Computed properties of RbH2SeI (Pmma)

The starting structure is a calculated one, made by putting other elements into a structure from the Materials Project or the Crystallography Open Database and relaxing it with the learned potential PET-OMat.

How was it computed?
Structure relaxed by r2SCAN in our DFT code. Relaxed separately: PBEsol (our DFT code) and the machine-learned potential SevenNet-0.

Computing times, on virtual CPUs of a shared AMD EPYC server
Method | k-points | One run
r2SCAN (our DFT code) | 3×5×4 | 65 s on 1 CPU
r2SCAN (GPAW) | 3×5×4 | not given
PBEsol (our DFT code) | 3×5×4 | 37 s on 1 CPU
mBJ (VASP) | 3×5×4 | not given
HLE17 (VASP) | 3×5×4 | not given
HSE06 (our DFT code) | 3×5×4 | 1.9 min on 2 CPUs
DD-r2SCANH (our DFT code) | 2×3×3 | 74 s on 2 CPUs
SevenNet-0 | n/a | under 1 s on 1 CPU
One run is the wall time to compute the 10-atom cell from scratch, at fixed geometry with those k-points, plus any analysis of its bands, orbitals and charges, which differs between methods. One run of DD-r2SCANH (our DFT code) leaves out the run for its permittivity.

The formation energy's elemental references include the I2 molecule.

Where are the atoms?
The crystal is orthorhombic (Pmma). Its primitive cell in POSCAR format:
RbH2SeI
1.0
10.1431 0 0
0 5.3259 0
0 0 6.2508
H Se Rb I
4 2 2 2
Direct
0.25 0.1989 0.404
0.75 0.8011 0.596
0.25 0.8011 0.404
0.75 0.1989 0.596
0.25 0 0.5692
0.75 0 0.4308
0 0 0
0.5 0 0
0.25 0.5 0.0336
0.75 0.5 0.9664

Rb has 4 I at 3.68 and 2 Se at 3.70 Å.

What does the calculation predict?
Formation energy (eV/atom): r2SCAN gives −0.722, PBEsol gives −0.651, SevenNet-0 gives −0.632
Bulk modulus (GPa): PBEsol gives 7
Long-wavelength refractive index: PBEsol gives 1.76
Shear modulus (GPa): PBEsol gives 3

What is known of its stability?
At 0 K, PBEsol finds a vibration that is very soft or unstable.